Relaxed structures: Ta4Os2NiPdSn4

Biaxial strain was applied to Ta4Os2NiPdSn4 in the (001) plane. Positive strain is tensile. The atoms and the rest of the lattice relaxed, so that the only stress is the imposed one.

Ta4Os2NiPdSn4 (I-4), -1.5% biaxial strain in the (001) plane, relaxed in HSE06:
{"group": "I-4", "cell": {"a": 6.047, "c": 12.446}, "sites": [["Ni", "2a", 0, 0, 0], ["Os", "2b", 0, 0, 0.5], ["Os", "2d", 0, 0.5, 0.75], ["Pd", "2c", 0, 0.5, 0.25], ["Sn", "8g", 0.2395, 0.2442, 0.1217], ["Ta", "8g", 0.2428, 0.7472, 0.6234]]}

Ta4Os2NiPdSn4 (I-4), -1.5% biaxial strain in the (001) plane, relaxed in PBEsol:
{"group": "I-4", "cell": {"a": 6.033, "c": 12.424}, "sites": [["Ni", "2a", 0, 0, 0], ["Os", "2b", 0, 0, 0.5], ["Os", "2d", 0, 0.5, 0.75], ["Pd", "2c", 0, 0.5, 0.25], ["Sn", "8g", 0.2399, 0.2443, 0.1218], ["Ta", "8g", 0.2445, 0.7467, 0.6232]]}

Ta4Os2NiPdSn4 (I-4), -1.5% biaxial strain in the (001) plane, relaxed in r2SCAN:
{"group": "I-4", "cell": {"a": 6.063, "c": 12.481}, "sites": [["Ni", "2a", 0, 0, 0], ["Os", "2b", 0, 0, 0.5], ["Os", "2d", 0, 0.5, 0.75], ["Pd", "2c", 0, 0.5, 0.25], ["Sn", "8g", 0.2399, 0.2443, 0.1218], ["Ta", "8g", 0.2437, 0.7468, 0.6232]]}

Ta4Os2NiPdSn4 (I-4), +1.5% biaxial strain in the (001) plane, relaxed in HSE06:
{"group": "I-4", "cell": {"a": 6.231, "c": 12.105}, "sites": [["Ni", "2a", 0, 0, 0], ["Os", "2b", 0, 0, 0.5], ["Os", "2d", 0, 0.5, 0.75], ["Pd", "2c", 0, 0.5, 0.25], ["Sn", "8g", 0.239, 0.2433, 0.1221], ["Ta", "8g", 0.2407, 0.7476, 0.624]]}

Ta4Os2NiPdSn4 (I-4), +1.5% biaxial strain in the (001) plane, relaxed in PBEsol:
{"group": "I-4", "cell": {"a": 6.216, "c": 12.067}, "sites": [["Ni", "2a", 0, 0, 0], ["Os", "2b", 0, 0, 0.5], ["Os", "2d", 0, 0.5, 0.75], ["Pd", "2c", 0, 0.5, 0.25], ["Sn", "8g", 0.2393, 0.2435, 0.1222], ["Ta", "8g", 0.2427, 0.747, 0.6237]]}

Ta4Os2NiPdSn4 (I-4), +1.5% biaxial strain in the (001) plane, relaxed in r2SCAN:
{"group": "I-4", "cell": {"a": 6.248, "c": 12.132}, "sites": [["Ni", "2a", 0, 0, 0], ["Os", "2b", 0, 0, 0.5], ["Os", "2d", 0, 0.5, 0.75], ["Pd", "2c", 0, 0.5, 0.25], ["Sn", "8g", 0.2392, 0.2434, 0.1222], ["Ta", "8g", 0.2416, 0.7472, 0.6237]]}

Ta4Os2NiPdSn4 (I-4), +3% biaxial strain in the (001) plane, relaxed in HSE06:
{"group": "I-4", "cell": {"a": 6.323, "c": 11.957}, "sites": [["Ni", "2a", 0, 0, 0], ["Os", "2b", 0, 0, 0.5], ["Os", "2d", 0, 0.5, 0.75], ["Pd", "2c", 0, 0.5, 0.25], ["Sn", "8g", 0.2387, 0.2429, 0.1222], ["Ta", "8g", 0.2394, 0.7479, 0.6242]]}

Ta4Os2NiPdSn4 (I-4), +3% biaxial strain in the (001) plane, relaxed in PBEsol:
{"group": "I-4", "cell": {"a": 6.308, "c": 11.913}, "sites": [["Ni", "2a", 0, 0, 0], ["Os", "2b", 0, 0, 0.5], ["Os", "2d", 0, 0.5, 0.75], ["Pd", "2c", 0, 0.5, 0.25], ["Sn", "8g", 0.239, 0.2431, 0.1224], ["Ta", "8g", 0.2415, 0.7472, 0.6239]]}

Ta4Os2NiPdSn4 (I-4), +3% biaxial strain in the (001) plane, relaxed in r2SCAN:
{"group": "I-4", "cell": {"a": 6.34, "c": 11.982}, "sites": [["Ni", "2a", 0, 0, 0], ["Os", "2b", 0, 0, 0.5], ["Os", "2d", 0, 0.5, 0.75], ["Pd", "2c", 0, 0.5, 0.25], ["Sn", "8g", 0.2389, 0.2429, 0.1223], ["Ta", "8g", 0.2403, 0.7475, 0.624]]}

Ta4Os2NiPdSn4 (I-4), +3% biaxial strain in the (001) plane, other dimensions held, relaxed in HSE06:
{"group": "I-4", "cell": {"a": 6.323, "c": 12.268}, "sites": [["Ni", "2a", 0, 0, 0], ["Os", "2b", 0, 0, 0.5], ["Os", "2d", 0, 0.5, 0.75], ["Pd", "2c", 0, 0.5, 0.25], ["Sn", "8g", 0.2388, 0.2431, 0.122], ["Ta", "8g", 0.238, 0.7482, 0.6242]]}

Ta4Os2NiPdSn4 (I-4), +3% biaxial strain in the (001) plane, other dimensions held, relaxed in PBEsol:
{"group": "I-4", "cell": {"a": 6.308, "c": 12.237}, "sites": [["Ni", "2a", 0, 0, 0], ["Os", "2b", 0, 0, 0.5], ["Os", "2d", 0, 0.5, 0.75], ["Pd", "2c", 0, 0.5, 0.25], ["Sn", "8g", 0.2392, 0.2434, 0.1222], ["Ta", "8g", 0.2402, 0.7475, 0.6239]]}

Ta4Os2NiPdSn4 (I-4), +3% biaxial strain in the (001) plane, other dimensions held, relaxed in r2SCAN:
{"group": "I-4", "cell": {"a": 6.34, "c": 12.298}, "sites": [["Ni", "2a", 0, 0, 0], ["Os", "2b", 0, 0, 0.5], ["Os", "2d", 0, 0.5, 0.75], ["Pd", "2c", 0, 0.5, 0.25], ["Sn", "8g", 0.239, 0.2432, 0.1221], ["Ta", "8g", 0.239, 0.7477, 0.624]]}
